Computed properties of Au4CuZnGa2 (P4/mmm)

This crystal was modelled from Rh4CuZnGa2 (P4/mmm) by replacing Rh by Au.

VASP relaxed the cell in r2SCAN, with PBE PAW potentials (Cu, Zn, Ga_d, Au), a 500 eV cutoff, Gaussian smearing of 0.1 eV. That geometry also served for the hybrid HSE06 (VASP). A copy was also relaxed with PBEsol (GPAW) and rMS-RPBEl (VASP).

Computing times, on virtual CPUs of a shared Intel Xeon server
Method | k-points | One run
r2SCAN (VASP) | 9×9×6 | not given
r2SCAN (GPAW) | 9×9×6 | 92 s on 8 CPUs
PBEsol (GPAW) | 9×9×6 | 2.5 min on 2 CPUs
MS2 (GPAW) | 9×9×6 | 3.6 min on 4 CPUs
rMS-RPBEl (VASP) | 9×9×6 | not given
HSE06 (VASP) | 8×8×6 | not given
One run is the wall time to compute the 8-atom cell from scratch, at fixed geometry with those k-points, plus any analysis of its bands, orbitals and charges, which differs between methods. HSE06 (VASP) takes its exact exchange from every second k-point along each axis.

A machine-learned potential finds that this structure, once disturbed, distorts and gains at least 11 meV per atom. HSE06 tends to make a metal's bands too wide and its moments too large, so a GGA is often nearer to measurement. rMS-RPBEl is a regularised meta-GGA “made simple”, meant for molecules on metals. The density of states is a broadened average over interpolated bands, and can be 20% or more from the value at the Fermi level itself.

{"space_group": "P4/mmm (No. 123)", "abc_angstrom": [4.436, 4.436, 6.422], "angles": [90, 90, 90], "sites": [["Cu", "1a", 0, 0, 0], ["Zn", "1d", 0.5, 0.5, 0.5], ["Ga", "1b", 0, 0, 0.5], ["Ga", "1c", 0.5, 0.5, 0], ["Au", "4i", 0, 0.5, 0.2474]]}

Property | Method and value
Formation energy (eV/atom) | r2SCAN gives −0.101, PBEsol gives −0.156, rMS-RPBEl gives −0.165
Volume per atom (Å³) | r2SCAN gives 15.79, PBEsol gives 15.61, rMS-RPBEl gives 15.64
Density of states at E_F (states/eV per atom) | r2SCAN gives 0.27, HSE06 gives 0.20, PBEsol gives 0.29, rMS-RPBEl gives 0.28

It has no band gap in r2SCAN. It has none in HSE06 either. The machine-learned potential PET-MAD-S 1.6 has no result, as it relaxes the crystal to another structure.